Computed properties of Pt3S2Se4 (C2/m)

The starting structure is that of PtSe2 (P-3m1), with 1/3 of the Se replaced by S in one ordered arrangement.

Our DFT code relaxed the cell in PBE+D3(BJ), with our DFT code's soft PAW datasets, plane waves to 420 eV, Gaussian smearing of 0.02 eV. That geometry also served for the hybrid PBE0 (VASP). A copy was also relaxed with the machine-learned potential PET-MAD-S 1.6+D3(BJ).

Computing times, on virtual CPUs of a shared Intel Xeon (Granite Rapids) server
Method | k-points | One run
PBE+D3(BJ) (our DFT code) | 5×5×5 | 71 s on 1 CPU
r2SCAN+rVV10 (VASP) | 5×5×5 | not given
PBE0 (VASP) | 3×3×3 | not given
PET-MAD-S 1.6+D3(BJ) | n/a | under 1 s on 1 CPU
One run is the wall time to compute the 9-atom cell from scratch, at fixed geometry with those k-points, plus any analysis of its bands, orbitals and charges, which differs between methods.

Spin-orbit coupling is left out of the properties listed below, though the crystal holds Pt. The formation energy's elemental references include the S8 molecule.

The crystal is monoclinic (C2/m). Its primitive cell in POSCAR format:
Pt3S2Se4
1.0
-6.4171 0.0005 0.0035
3.2084 -5.5575 0.0035
0.0177 0.0306 4.8121
S Se Pt
2 4 3
Direct
0.3277 0.3277 0.7577
0.6723 0.6723 0.2423
0.6658 0.0034 0.7286
0.9966 0.3342 0.2714
0.0034 0.6658 0.7286
0.3342 0.9966 0.2714
0.6621 0.3379 0
0.3379 0.6621 0
0 0 0

At 0 K, PBE+D3(BJ) finds no imaginary vibration at the zone centre.

Band gap (eV): PBE+D3(BJ) gives 0.00, PBE0 gives 0.62
Formation energy (eV/atom): PBE+D3(BJ) gives −0.403, PET-MAD-S 1.6+D3(BJ) gives −0.482
Volume per atom (Å³): PBE+D3(BJ) gives 19.07, PET-MAD-S 1.6+D3(BJ) gives 20.26
Bulk modulus (GPa): PBE+D3(BJ) gives 64, PET-MAD-S 1.6+D3(BJ) gives 46

It has no band gap in PBE+D3(BJ). The tight-binding model GFN1-xTB has no result, as its cell changes shape by over a third as it relaxes.